Orthorhombic Cs4Cu3AgO4 from first principles

This crystal was built from RbAuO (I4/mmm) by replacing Rb by Cs, then replacing Au by Ag, then replacing 75% of the Ag by Cu in an ordered pattern.

We optimised the atoms and lattice with plane-wave HSE06, keeping the symmetry. For comparison we relaxed it with r2SCAN and the machine-learned potential MACE-MPA-0.

Computing times, on virtual CPUs of a shared AMD EPYC server
Method | k-points | One run
HSE06 | 3×3×3 | 60 s on 2 CPUs
r2SCAN | 5×5×5 | 2 min on 1 CPU
r2SCAN+D3(BJ) | 5×5×5 | 57 s on 1 CPU
RS-DDH | 3×3×3 | 61 s on 2 CPUs
MACE-MPA-0 | n/a | under 1 s on 1 CPU
One run is the wall time to compute the 12-atom cell from scratch, at fixed geometry with those k-points, plus any analysis of its bands, orbitals and charges, which differs between methods. One run of RS-DDH leaves out the run for its permittivity. Semilocal runs correct the energies, forces and stresses of HSE06 for a coarse k-mesh, and a single run's time leaves them out.

The HSE06 k-mesh is coarse, which can put its gap about 0.05 eV off.

The crystal is orthorhombic (Fmm2). Its primitive cell in extended XYZ format, in Å:
12
Lattice="-4.8916 4.8916 3.1018 4.8916 -4.8916 3.1018 5.0809 5.0809 -3.1018" pbc="T T T"
O 2.499 5.073 0
O 2.744 0.181 3.102
O 4.9 2.337 0
O 0.008 2.582 3.102
Cs -1.886 4.945 3.102
Cs 2.035 5.001 3.102
Cs 0.08 3.046 0
Cs 0.136 6.967 0
Cu 3.682 3.69 0
Cu 1.39 1.399 3.102
Cu -1.27 1.27 3.102
Ag 1.303 -1.303 3.102

At 0 K, PBEsol in a DFT program finds no imaginary vibration at the zone centre.

Property | Method and value
Band gap (eV) | HSE06 gives 2.51, r2SCAN gives 1.36
Formation energy (eV/atom) | HSE06 gives −0.919, r2SCAN gives −1.022, MACE-MPA-0 gives −1.009
Volume per atom (Å³) | HSE06 gives 25.70, r2SCAN gives 25.12, MACE-MPA-0 gives 26.33
Bulk modulus (GPa) | HSE06 gives 24, r2SCAN gives 27, MACE-MPA-0 gives 23
Harmonic-mean electron mass (m_e) | r2SCAN gives 0.400

In HSE06 the gap is direct. The hybrid RS-DDH in a DFT program disagrees on the band gap, giving 3.36 eV.